Relaxed structures: SbGaSe2Te

Sheets with different numbers of (0001) layers were taken from layered SbGaSe2Te, stacked as in the bulk. Each sheet stands free in vacuum, and its atoms and in-plane lattice relaxed.

SbGaSe2Te (R3m), relaxed in PBE+D3(BJ) (VASP):
{"group": "R3m", "cell": {"a": 3.934, "c": 28.124}, "sites": [["Ga", "3a", 0, 0, 0.6062], ["Sb", "3a", 0, 0, 0.3988], ["Se", "3a", 0, 0, 0.229], ["Se", "3a", 0, 0, 0.9974], ["Te", "3a", 0, 0, 0.7977]]}
